Relaxed structures: Si5Ge3Sn2

Biaxial strain was applied to Si5Ge3Sn2 in the (0001) plane. Positive strain is tensile. Indices refer to the conventional cell of the ordered crystal (R3m). The atoms and the rest of the lattice relaxed, so that the only stress is the imposed one.

Si5Ge3Sn2 (R3m), -1.5% biaxial strain in the (0001) plane, relaxed in PBE (VASP):
{"group": "R3m", "cell": {"a": 4.029, "c": 50.532}, "sites": [["Ge", "3a", 0, 0, 0.2545], ["Ge", "3a", 0, 0, 0.3931], ["Ge", "3a", 0, 0, 0.801], ["Si", "3a", 0, 0, 0.0445], ["Si", "3a", 0, 0, 0.2066], ["Si", "3a", 0, 0, 0.6032], ["Si", "3a", 0, 0, 0.65], ["Si", "3a", 0, 0, 0.9976], ["Sn", "3a", 0, 0, 0.446], ["Sn", "3a", 0, 0, 0.8535]]}

Si5Ge3Sn2 (R3m), -0.75% biaxial strain in the (0001) plane, relaxed in PBE (VASP):
{"group": "R3m", "cell": {"a": 4.06, "c": 50.371}, "sites": [["Ge", "3a", 0, 0, 0.2545], ["Ge", "3a", 0, 0, 0.3931], ["Ge", "3a", 0, 0, 0.8009], ["Si", "3a", 0, 0, 0.0446], ["Si", "3a", 0, 0, 0.2064], ["Si", "3a", 0, 0, 0.6031], ["Si", "3a", 0, 0, 0.6501], ["Si", "3a", 0, 0, 0.9976], ["Sn", "3a", 0, 0, 0.4462], ["Sn", "3a", 0, 0, 0.8536]]}

Si5Ge3Sn2 (R3m), +0.75% biaxial strain in the (0001) plane, relaxed in PBE (VASP):
{"group": "R3m", "cell": {"a": 4.121, "c": 50.078}, "sites": [["Ge", "3a", 0, 0, 0.2545], ["Ge", "3a", 0, 0, 0.3931], ["Ge", "3a", 0, 0, 0.8006], ["Si", "3a", 0, 0, 0.0448], ["Si", "3a", 0, 0, 0.2061], ["Si", "3a", 0, 0, 0.6029], ["Si", "3a", 0, 0, 0.6502], ["Si", "3a", 0, 0, 0.9975], ["Sn", "3a", 0, 0, 0.4466], ["Sn", "3a", 0, 0, 0.8538]]}

Si5Ge3Sn2 (R3m), +1.5% biaxial strain in the (0001) plane, relaxed in PBE (VASP):
{"group": "R3m", "cell": {"a": 4.152, "c": 49.941}, "sites": [["Ge", "3a", 0, 0, 0.2545], ["Ge", "3a", 0, 0, 0.3931], ["Ge", "3a", 0, 0, 0.8005], ["Si", "3a", 0, 0, 0.0449], ["Si", "3a", 0, 0, 0.2059], ["Si", "3a", 0, 0, 0.6028], ["Si", "3a", 0, 0, 0.6502], ["Si", "3a", 0, 0, 0.9975], ["Sn", "3a", 0, 0, 0.4468], ["Sn", "3a", 0, 0, 0.8538]]}

Si5Ge3Sn2 (R3m), +1.5% biaxial strain in the (0001) plane, other dimensions held, relaxed in PBE (VASP):
{"group": "R3m", "cell": {"a": 4.152, "c": 50.221}, "sites": [["Ge", "3a", 0, 0, 0.2545], ["Ge", "3a", 0, 0, 0.3931], ["Ge", "3a", 0, 0, 0.8005], ["Si", "3a", 0, 0, 0.0448], ["Si", "3a", 0, 0, 0.206], ["Si", "3a", 0, 0, 0.6028], ["Si", "3a", 0, 0, 0.6501], ["Si", "3a", 0, 0, 0.9975], ["Sn", "3a", 0, 0, 0.4468], ["Sn", "3a", 0, 0, 0.8538]]}
